Orthorhombic MnPd5Ni6 from first principles

This crystal was modelled from CoPd5Ni6 (Pmm2; itself made from Ni by substitution) by replacing Co by Mn.

We optimised the atoms and lattice with plane-wave PBEsol in VASP, keeping the symmetry. We then ran r2SCAN (VASP) on the result. For comparison we relaxed it with the machine-learned potential MACE-MPA-0.

Computing times, on virtual CPUs of a shared Intel Xeon server
Method | k-points | One run
PBEsol (VASP) | 12×7×2 | 2.3 min on 16 CPUs
r2SCAN (VASP) | 12×7×2 | 36 min on 16 CPUs
MACE-MPA-0 | n/a | under 1 s on 1 CPU
One run is the wall time to compute the 12-atom cell from scratch, at fixed geometry with those k-points, plus any analysis of its bands, orbitals and charges, which differs between methods.

The formation energy's elemental references include antiferromagnetic fcc Mn. The spins were started parallel, and another order may lie lower.

data_MnPd5Ni6
_symmetry_space_group_name_H-M 'Pmm2'
_symmetry_Int_Tables_number 25
_cell_length_a 2.65
_cell_length_b 4.218
_cell_length_c 13.416
_cell_angle_alpha 90
_cell_angle_beta 90
_cell_angle_gamma 90
loop_
_atom_site_label
_atom_site_fract_x
_atom_site_fract_y
_atom_site_fract_z
Mn1 0 0 0.6063
Ni1 0 0.5 0.7147
Ni2 0.5 0 0.7622
Ni3 0.5 0.5 0.5645
Ni4 0.5 0 0.4502
Ni5 0 0 0.2882
Ni6 0 0.5 0.0525
Pd1 0.5 0.5 0.8754
Pd2 0 0 0.939
Pd3 0 0.5 0.4043
Pd4 0.5 0.5 0.2287
Pd5 0.5 0 0.1141

Property | PBEsol | MACE-MPA-0 | r2SCAN
Formation energy (eV/atom) | 0.061 | 0.036 | n/a
Spin moment per atom (μB) | 0.75 | n/a | 0.83
Volume per atom (Å³) | 12.50 | 13.16 | n/a
Bulk modulus (GPa) | n/a | 165 | n/a

It has no band gap in PBEsol, and the states at the Fermi level are mainly Ni d and Pd d. In Quantum ESPRESSO, PBEsol gives a spin moment per atom of 0.63 μB.

At 0 K, MACE-MPA-0 finds no imaginary vibration at the zone centre. In PBEsol it is unstable against its elements.